Computed properties of Sr2PbSn3Se9 (C2)

Sr2PbSn3Se9 was derived from BaHfSe3 (Amm2) by replacing Ba by Pb, then replacing Hf by Sn, then replacing 66.7% of the Pb by Sr in an ordered pattern.

How was it computed?
We optimised the atoms and lattice with plane-wave PBEsol in VASP, keeping the symmetry. For comparison we relaxed it with the machine-learned potential MACE-MPA-0.

Computing times, on virtual CPUs of a shared Intel Xeon server
Method | k-points | One run
PBEsol (VASP) | 5×5×5 | 3.7 min on 8 CPUs
r2SCAN (VASP) | 5×5×5 | 4.4 min on 8 CPUs
HSE06 (VASP) | 3×3×3 | 25 min on 16 CPUs
MACE-MPA-0 | n/a | under 1 s on 1 CPU
One run is the wall time to compute the 15-atom cell from scratch, at fixed geometry with those k-points, plus any analysis of its bands, orbitals and charges, which differs between methods.

Where are the atoms?
data_Sr2PbSn3Se9
_symmetry_space_group_name_H-M 'C2'
_symmetry_Int_Tables_number 5
_cell_length_a 12.35
_cell_length_b 10.079
_cell_length_c 7.792
_cell_angle_alpha 90
_cell_angle_beta 108.82
_cell_angle_gamma 90
loop_
_atom_site_label
_atom_site_fract_x
_atom_site_fract_y
_atom_site_fract_z
Se1 0.326 0.1245 0.6495
Se2 0 0.1258 0
Se3 0.2504 0.8719 0.005
Se4 0.0824 0.3687 0.6683
Se5 0.4219 0.3742 0.3363
Sr1 0.1693 0.308 0.3361
Pb1 0 0.8315 0
Sn1 0.329 0.6157 0.1659
Sn2 0 0.6149 0.5

Sr has 7 Se at 3.16 to 3.33 Å; Sn has 6 Se at 2.74 to 2.93 Å; Pb has 5 Se at 2.97 to 3.11 Å.

What is known of its stability?
At 0 K, MACE-MPA-0 finds a vibration that is very soft or unstable.

What does the calculation predict?
Property | Method and value
Formation energy (eV/atom) | PBEsol gives −0.684, MACE-MPA-0 gives −0.678
Volume per atom (Å³) | PBEsol gives 30.60, MACE-MPA-0 gives 32.36

It has no band gap in PBEsol.